Tetragonal AuCuIn from first principles

The starting structure is that of CuAuSn (I4/mmm), with Sn replaced by In.

How was it computed?
We optimised the atoms and lattice with plane-wave r2SCAN in our DFT code, keeping the symmetry. For comparison we relaxed it with PBEsol (our DFT code) and the machine-learned potential PET-MAD-S 1.6.

Computing times, on virtual CPUs of a shared AMD EPYC server
Method | k-points | One run
r2SCAN (our DFT code) | 9×9×9 | 58 s on 1 CPU
r2SCAN (VASP) | 9×9×9 | not given
PBEsol (our DFT code) | 9×9×9 | 33 s on 1 CPU
rMS-RPBEl (VASP) | 9×9×9 | not given
r2SCAN+SOC (our DFT code) | 9×9×9 | 63 s on 2 CPUs
HSE06 (our DFT code) | 9×9×9 | 64 s on 12 CPUs
PET-MAD-S 1.6 | n/a | under 1 s on 1 CPU
One run is the wall time to compute the 6-atom cell from scratch, at fixed geometry with those k-points, plus any analysis of its bands, orbitals and charges, which differs between methods.

The density of states is a broadened average over interpolated bands, and can be 20% or more from the value at the Fermi level itself.

Where are the atoms?
The crystal is tetragonal (I4/mmm). Its primitive cell in POSCAR format:
AuCuIn
1.0
0 -3.9597 0
-3.9597 0 0
1.9798 -1.9798 -6.8098
Cu In Au
2 2 2
Direct
0 0.5 0
0.5 0 0
0.6661 0.3339 0.6677
0.3339 0.6661 0.3323
0.8716 0.1284 0.2568
0.1284 0.8716 0.7432

What does the calculation predict?
Property | r2SCAN | PBEsol | PET-MAD-S 1.6
Formation energy (eV/atom) | −0.143 | −0.120 | −0.135
Volume per atom (Å³) | 17.79 | 17.44 | 17.79
Bulk modulus (GPa) | n/a | 113 | 97
Density of states at E_F (states/eV per atom) | 0.31 | 0.32 | n/a
Highest phonon at Γ (cm⁻¹) | n/a | 186 | 179

It has no band gap in r2SCAN. It has none in HSE06 either.

What is known of its stability?
At 0 K, PBEsol finds no imaginary vibration at the zone centre.